Relaxed structures from a DFT study of InAs (F-43m) with Cd on 3.7% of the In sites (6.6×10²⁰ cm⁻³); periodic array of neutral dopants, at the undoped r2SCAN+rVV10 lattice

They can include metastable forms, forms that only their symmetry keeps from distorting, and reference structures, such as a clean host or a free molecule. Many lattices were held, and may come from another functional.

A doped cell (CdIn26As27), relaxed in r2SCAN on the undoped crystal's lattice:
{"group": "F-43m", "cell": {"a": 18.247}, "sites": [["As", "4c", 0.25, 0.25, 0.25], ["As", "16e", 0.0829, 0.0829, 0.9171], ["As", "16e", "1/12", "1/12", "7/12"], ["As", "24g", 0.0832, 0.25, 0.75], ["As", "48h", 0.0834, 0.0834, 0.2496], ["Cd", "4a", 0, 0, 0], ["In", "16e", 0.1665, 0.1665, 0.3335], ["In", "16e", 0.1668, 0.1668, 0.6668], ["In", "24f", 0, 0, 0.3329], ["In", "48h", 0.0012, 0.166, 0.834]]}
